Relaxed structures: V2N

A uniaxial stress strained V2N along [11-20]. Positive strain is tensile. The atoms and the rest of the lattice relaxed, so that the only stress is the imposed one.

V2N (P-31m), relaxed in PBEsol (GPAW):
{"group": "P-31m", "cell": {"a": 4.866, "c": 4.51}, "sites": [["N", "1a", 0, 0, 0], ["N", "2d", "1/3", "2/3", 0.5], ["V", "6k", 0, 0.3358, 0.7533]]}

V2N (P-31m), -1% uniaxial strain along [11-20], relaxed in PBEsol (GPAW):
{"group": "C2/m", "cell": {"a": 4.817, "b": 8.449, "c": 4.524, "beta": 90.12}, "sites": [["N", "2a", 0, 0, 0], ["N", "4h", 0, 0.3331, 0.5], ["V", "4i", 0.164, 0.5, 0.7524], ["V", "8j", 0.1678, 0.168, 0.7541]]}

V2N (P-31m), -0.5% uniaxial strain along [11-20], relaxed in PBEsol (GPAW):
{"group": "C2/m", "cell": {"a": 4.841, "b": 8.438, "c": 4.517, "beta": 90.05}, "sites": [["N", "2a", 0, 0, 0], ["N", "4h", 0, 0.3332, 0.5], ["V", "4i", 0.1641, 0.5, 0.7528], ["V", "8j", 0.1678, 0.1679, 0.7537]]}

V2N (P-31m), +0.5% uniaxial strain along [11-20], relaxed in PBEsol (GPAW):
{"group": "C2/m", "cell": {"a": 4.89, "b": 8.417, "c": 4.503, "beta": 90.05}, "sites": [["N", "2a", 0, 0, 0], ["N", "4h", 0, 0.3334, 0.5], ["V", "4i", 0.1643, 0.5, 0.2463], ["V", "8j", 0.168, 0.1678, 0.2471]]}

V2N (P-31m), +1% uniaxial strain along [11-20], relaxed in PBEsol (GPAW):
{"group": "C2/m", "cell": {"a": 4.914, "b": 8.407, "c": 4.496, "beta": 90.1}, "sites": [["N", "2a", 0, 0, 0], ["N", "4h", 0, 0.3335, 0.5], ["V", "4i", 0.1645, 0.5, 0.2459], ["V", "8j", 0.168, 0.1678, 0.2474]]}

V2N (P-31m), +1% uniaxial strain along [11-20], other dimensions held, relaxed in PBEsol (GPAW):
{"group": "C2/m", "cell": {"a": 4.914, "b": 8.428, "c": 4.509, "beta": 90.0}, "sites": [["N", "2a", 0, 0, 0], ["N", "4h", 0, 0.3334, 0.5], ["V", "4i", 0.1645, 0.5, 0.7536], ["V", "8j", 0.1681, 0.1677, 0.7526]]}
